Relaxed structures: In3GaSe3S

Biaxial strain was applied to In3GaSe3S in the (0001) plane. Positive strain is tensile. Indices refer to the conventional cell of the ordered crystal (P3m1). The atoms and the rest of the lattice relaxed, so that the only stress is the imposed one.

In3GaSe3S (P3m1), -1.5% biaxial strain in the (0001) plane, relaxed in PBE+D3(BJ) (GPAW):
{"group": "P3m1", "cell": {"a": 3.859, "c": 16.552}, "sites": [["Ga", "1c", "2/3", "1/3", 0.6711], ["In", "1a", 0, 0, 0.1652], ["In", "1a", 0, 0, 0.3327], ["In", "1c", "2/3", "1/3", 0.8294], ["S", "1a", 0, 0, 0.9016], ["Se", "1a", 0, 0, 0.6016], ["Se", "1c", "2/3", "1/3", 0.0822], ["Se", "1c", "2/3", "1/3", 0.4162]]}

In3GaSe3S (P3m1), +1.5% biaxial strain in the (0001) plane, relaxed in PBE+D3(BJ) (GPAW):
{"group": "P3m1", "cell": {"a": 3.977, "c": 16.243}, "sites": [["Ga", "1c", "2/3", "1/3", 0.6699], ["In", "1a", 0, 0, 0.1631], ["In", "1a", 0, 0, 0.3343], ["In", "1c", "2/3", "1/3", 0.8316], ["S", "1a", 0, 0, 0.9005], ["Se", "1a", 0, 0, 0.6024], ["Se", "1c", "2/3", "1/3", 0.0827], ["Se", "1c", "2/3", "1/3", 0.4153]]}

In3GaSe3S (P3m1), +3% biaxial strain in the (0001) plane, relaxed in PBE+D3(BJ) (GPAW):
{"group": "P3m1", "cell": {"a": 4.036, "c": 16.051}, "sites": [["Ga", "1c", "2/3", "1/3", 0.6691], ["In", "1a", 0, 0, 0.1618], ["In", "1a", 0, 0, 0.3354], ["In", "1c", "2/3", "1/3", 0.833], ["S", "1a", 0, 0, 0.9002], ["Se", "1a", 0, 0, 0.6027], ["Se", "1c", "2/3", "1/3", 0.0826], ["Se", "1c", "2/3", "1/3", 0.4152]]}

In3GaSe3S (P3m1), +3% biaxial strain in the (0001) plane, other dimensions held, relaxed in PBE+D3(BJ) (GPAW):
{"group": "P3m1", "cell": {"a": 4.036, "c": 16.396}, "sites": [["Ga", "1c", "2/3", "1/3", 0.6705], ["In", "1a", 0, 0, 0.1634], ["In", "1a", 0, 0, 0.3339], ["In", "1c", "2/3", "1/3", 0.8315], ["S", "1a", 0, 0, 0.8979], ["Se", "1a", 0, 0, 0.6049], ["Se", "1c", "2/3", "1/3", 0.0853], ["Se", "1c", "2/3", "1/3", 0.4125]]}
